Relaxed structures: Ta4AuC2As

Biaxial strain was applied to Ta4AuC2As in the (0001) plane. Positive strain is tensile. Indices refer to the conventional cell of the ordered crystal (P-6m2). The atoms and the rest of the lattice relaxed, so that the only stress is the imposed one.

Ta4AuC2As (P-6m2), relaxed in PBEsol (GPAW):
{"group": "P-6m2", "cell": {"a": 3.232, "c": 12.645}, "sites": [["As", "1b", 0, 0, 0.5], ["Au", "1e", "2/3", "1/3", 0], ["C", "2h", "1/3", "2/3", 0.2594], ["Ta", "2g", 0, 0, 0.1715], ["Ta", "2i", "2/3", "1/3", 0.3528]]}

Ta4AuC2As (P-6m2), relaxed in TM (VASP):
{"group": "P-6m2", "cell": {"a": 3.225, "c": 12.714}, "sites": [["As", "1b", 0, 0, 0.5], ["Au", "1e", "2/3", "1/3", 0], ["C", "2h", "1/3", "2/3", 0.2597], ["Ta", "2g", 0, 0, 0.1719], ["Ta", "2i", "2/3", "1/3", 0.3531]]}

Ta4AuC2As (P-6m2), -1.6% biaxial strain in the (0001) plane, relaxed in r2SCAN (VASP):
{"group": "P-6m2", "cell": {"a": 3.208, "c": 12.829}, "sites": [["As", "1b", 0, 0, 0.5], ["Au", "1e", "2/3", "1/3", 0], ["C", "2h", "1/3", "2/3", 0.2597], ["Ta", "2g", 0, 0, 0.1716], ["Ta", "2i", "2/3", "1/3", 0.3534]]}

Ta4AuC2As (P-6m2), -1.6% biaxial strain in the (0001) plane, relaxed in PBEsol (GPAW):
{"group": "P-6m2", "cell": {"a": 3.18, "c": 12.887}, "sites": [["As", "1b", 0, 0, 0.5], ["Au", "1e", "2/3", "1/3", 0], ["C", "2h", "1/3", "2/3", 0.2594], ["Ta", "2g", 0, 0, 0.1709], ["Ta", "2i", "2/3", "1/3", 0.3524]]}

Ta4AuC2As (P-6m2), -1.6% biaxial strain in the (0001) plane, relaxed in TM (VASP):
{"group": "P-6m2", "cell": {"a": 3.173, "c": 12.955}, "sites": [["As", "1b", 0, 0, 0.5], ["Au", "1e", "2/3", "1/3", 0], ["C", "2h", "1/3", "2/3", 0.2596], ["Ta", "2g", 0, 0, 0.1712], ["Ta", "2i", "2/3", "1/3", 0.3527]]}

Ta4AuC2As (P-6m2), -0.8% biaxial strain in the (0001) plane, relaxed in r2SCAN (VASP):
{"group": "P-6m2", "cell": {"a": 3.234, "c": 12.718}, "sites": [["As", "1b", 0, 0, 0.5], ["Au", "1e", "2/3", "1/3", 0], ["C", "2h", "1/3", "2/3", 0.2596], ["Ta", "2g", 0, 0, 0.1719], ["Ta", "2i", "2/3", "1/3", 0.3532]]}

Ta4AuC2As (P-6m2), -0.8% biaxial strain in the (0001) plane, relaxed in PBEsol (GPAW):
{"group": "P-6m2", "cell": {"a": 3.206, "c": 12.763}, "sites": [["As", "1b", 0, 0, 0.5], ["Au", "1e", "2/3", "1/3", 0], ["C", "2h", "1/3", "2/3", 0.2594], ["Ta", "2g", 0, 0, 0.1711], ["Ta", "2i", "2/3", "1/3", 0.3527]]}

Ta4AuC2As (P-6m2), -0.8% biaxial strain in the (0001) plane, relaxed in TM (VASP):
{"group": "P-6m2", "cell": {"a": 3.199, "c": 12.837}, "sites": [["As", "1b", 0, 0, 0.5], ["Au", "1e", "2/3", "1/3", 0], ["C", "2h", "1/3", "2/3", 0.2597], ["Ta", "2g", 0, 0, 0.1715], ["Ta", "2i", "2/3", "1/3", 0.3529]]}

Ta4AuC2As (P-6m2), +0.8% biaxial strain in the (0001) plane, relaxed in r2SCAN (VASP):
{"group": "P-6m2", "cell": {"a": 3.286, "c": 12.549}, "sites": [["As", "1b", 0, 0, 0.5], ["Au", "1e", "2/3", "1/3", 0], ["C", "2h", "1/3", "2/3", 0.2597], ["Ta", "2g", 0, 0, 0.1723], ["Ta", "2i", "2/3", "1/3", 0.3528]]}

Ta4AuC2As (P-6m2), +0.8% biaxial strain in the (0001) plane, relaxed in PBEsol (GPAW):
{"group": "P-6m2", "cell": {"a": 3.258, "c": 12.552}, "sites": [["As", "1b", 0, 0, 0.5], ["Au", "1e", "2/3", "1/3", 0], ["C", "2h", "1/3", "2/3", 0.2594], ["Ta", "2g", 0, 0, 0.1717], ["Ta", "2i", "2/3", "1/3", 0.3526]]}

Ta4AuC2As (P-6m2), +0.8% biaxial strain in the (0001) plane, relaxed in TM (VASP):
{"group": "P-6m2", "cell": {"a": 3.251, "c": 12.615}, "sites": [["As", "1b", 0, 0, 0.5], ["Au", "1e", "2/3", "1/3", 0], ["C", "2h", "1/3", "2/3", 0.2597], ["Ta", "2g", 0, 0, 0.1721], ["Ta", "2i", "2/3", "1/3", 0.353]]}

Ta4AuC2As (P-6m2), +1.6% biaxial strain in the (0001) plane, relaxed in r2SCAN (VASP):
{"group": "P-6m2", "cell": {"a": 3.312, "c": 12.469}, "sites": [["As", "1b", 0, 0, 0.5], ["Au", "1e", "2/3", "1/3", 0], ["C", "2h", "1/3", "2/3", 0.2597], ["Ta", "2g", 0, 0, 0.1725], ["Ta", "2i", "2/3", "1/3", 0.3526]]}

Ta4AuC2As (P-6m2), +1.6% biaxial strain in the (0001) plane, relaxed in PBEsol (GPAW):
{"group": "P-6m2", "cell": {"a": 3.284, "c": 12.469}, "sites": [["As", "1b", 0, 0, 0.5], ["Au", "1e", "2/3", "1/3", 0], ["C", "2h", "1/3", "2/3", 0.2595], ["Ta", "2g", 0, 0, 0.1719], ["Ta", "2i", "2/3", "1/3", 0.3525]]}

Ta4AuC2As (P-6m2), +1.6% biaxial strain in the (0001) plane, relaxed in TM (VASP):
{"group": "P-6m2", "cell": {"a": 3.277, "c": 12.531}, "sites": [["As", "1b", 0, 0, 0.5], ["Au", "1e", "2/3", "1/3", 0], ["C", "2h", "1/3", "2/3", 0.2597], ["Ta", "2g", 0, 0, 0.1723], ["Ta", "2i", "2/3", "1/3", 0.3529]]}

Ta4AuC2As (P-6m2), +1.6% biaxial strain in the (0001) plane, other dimensions held, relaxed in r2SCAN (VASP):
{"group": "P-6m2", "cell": {"a": 3.312, "c": 12.63}, "sites": [["As", "1b", 0, 0, 0.5], ["Au", "1e", "2/3", "1/3", 0], ["C", "2h", "1/3", "2/3", 0.2601], ["Ta", "2g", 0, 0, 0.1732], ["Ta", "2i", "2/3", "1/3", 0.3525]]}

Ta4AuC2As (P-6m2), +1.6% biaxial strain in the (0001) plane, other dimensions held, relaxed in PBEsol (GPAW):
{"group": "P-6m2", "cell": {"a": 3.284, "c": 12.644}, "sites": [["As", "1b", 0, 0, 0.5], ["Au", "1e", "2/3", "1/3", 0], ["C", "2h", "1/3", "2/3", 0.2598], ["Ta", "2g", 0, 0, 0.1726], ["Ta", "2i", "2/3", "1/3", 0.3524]]}

Ta4AuC2As (P-6m2), +1.6% biaxial strain in the (0001) plane, other dimensions held, relaxed in TM (VASP):
{"group": "P-6m2", "cell": {"a": 3.277, "c": 12.715}, "sites": [["As", "1b", 0, 0, 0.5], ["Au", "1e", "2/3", "1/3", 0], ["C", "2h", "1/3", "2/3", 0.2602], ["Ta", "2g", 0, 0, 0.1731], ["Ta", "2i", "2/3", "1/3", 0.3527]]}
